Relaxed structures: SnSi5

Biaxial strain was applied to SnSi5 in the (0001) plane. Positive strain is tensile. The atoms and the rest of the lattice relaxed, so that the only stress is the imposed one.

SnSi5 (P3m1), -1% biaxial strain in the (0001) plane, relaxed in PBE:
{"group": "P3m1", "cell": {"a": 3.962, "c": 9.891}, "sites": [["Si", "1a", 0, 0, 0.4336], ["Si", "1b", "1/3", "2/3", 0.5094], ["Si", "1b", "1/3", "2/3", 0.7493], ["Si", "1c", "2/3", "1/3", 0.0631], ["Si", "1c", "2/3", "1/3", 0.8254], ["Sn", "1a", 0, 0, 0.1692]]}

SnSi5 (P3m1), -0.5% biaxial strain in the (0001) plane, relaxed in PBE:
{"group": "P3m1", "cell": {"a": 3.982, "c": 9.868}, "sites": [["Si", "1a", 0, 0, 0.4337], ["Si", "1b", "1/3", "2/3", 0.5091], ["Si", "1b", "1/3", "2/3", 0.7496], ["Si", "1c", "2/3", "1/3", 0.0637], ["Si", "1c", "2/3", "1/3", 0.8253], ["Sn", "1a", 0, 0, 0.1685]]}

SnSi5 (P3m1), +0.5% biaxial strain in the (0001) plane, relaxed in PBE:
{"group": "P3m1", "cell": {"a": 4.022, "c": 9.828}, "sites": [["Si", "1a", 0, 0, 0.4341], ["Si", "1b", "1/3", "2/3", 0.5086], ["Si", "1b", "1/3", "2/3", 0.7501], ["Si", "1c", "2/3", "1/3", 0.0646], ["Si", "1c", "2/3", "1/3", 0.825], ["Sn", "1a", 0, 0, 0.1675]]}

SnSi5 (P3m1), +1% biaxial strain in the (0001) plane, relaxed in PBE:
{"group": "P3m1", "cell": {"a": 4.042, "c": 9.809}, "sites": [["Si", "1a", 0, 0, 0.4343], ["Si", "1b", "1/3", "2/3", 0.5084], ["Si", "1b", "1/3", "2/3", 0.7504], ["Si", "1c", "2/3", "1/3", 0.0651], ["Si", "1c", "2/3", "1/3", 0.8249], ["Sn", "1a", 0, 0, 0.167]]}

SnSi5 (P3m1), +1% biaxial strain in the (0001) plane, other dimensions held, relaxed in PBE:
{"group": "P3m1", "cell": {"a": 4.042, "c": 9.848}, "sites": [["Si", "1a", 0, 0, 0.4341], ["Si", "1b", "1/3", "2/3", 0.5086], ["Si", "1b", "1/3", "2/3", 0.7502], ["Si", "1c", "2/3", "1/3", 0.0649], ["Si", "1c", "2/3", "1/3", 0.8251], ["Sn", "1a", 0, 0, 0.1671]]}
